Relaxed structures: MgO

Films of MgO with (001) faces were cut to different thicknesses. Each has the bulk's composition, and bare surfaces. The in-plane lattice was held at the bulk's, and all atoms relaxed.

The (001) surface of MgO (Fm-3m), 6.3 Å film, relaxed in PBEsol (Quantum ESPRESSO):
6
Lattice="2.9814 0 0 0 2.9814 0 0 0 17.2097" pbc="T T F"
O 0 0 6.472
Mg 1.491 1.491 6.518
Mg 0 0 8.605
O 1.491 1.491 8.605
O 0 0 10.737
Mg 1.491 1.491 10.692

The (001) surface of MgO (Fm-3m), 8.4 Å film, relaxed in PBEsol (Quantum ESPRESSO):
8
Lattice="2.9814 0 0 0 2.9814 0 0 0 19.3146" pbc="T T F"
O 0 0 6.47
Mg 1.491 1.491 6.517
Mg 0 0 8.598
O 1.491 1.491 8.607
O 0 0 10.707
Mg 1.491 1.491 10.717
Mg 0 0 12.798
O 1.491 1.491 12.845

The (001) surface of MgO (Fm-3m), 10.5 Å film, relaxed in PBEsol (Quantum ESPRESSO):
10
Lattice="2.9814 0 0 0 2.9814 0 0 0 21.4194" pbc="T T F"
O 0 0 6.468
Mg 1.491 1.491 6.515
Mg 0 0 8.597
O 1.491 1.491 8.605
O 0 0 10.71
Mg 1.491 1.491 10.71
Mg 0 0 12.823
O 1.491 1.491 12.815
Mg 1.491 1.491 14.905
O 0 0 14.951

The (001) surface of MgO (Fm-3m), 12.6 Å film, relaxed in PBEsol (Quantum ESPRESSO):
12
Lattice="2.9814 0 0 0 2.9814 0 0 0 23.5242" pbc="T T F"
O 0 0 6.467
Mg 1.491 1.491 6.514
Mg 0 0 8.595
O 1.491 1.491 8.603
O 0 0 10.707
Mg 1.491 1.491 10.709
Mg 0 0 12.815
O 1.491 1.491 12.817
O 0 0 14.921
Mg 1.491 1.491 14.929
Mg 0 0 17.011
O 1.491 1.491 17.057
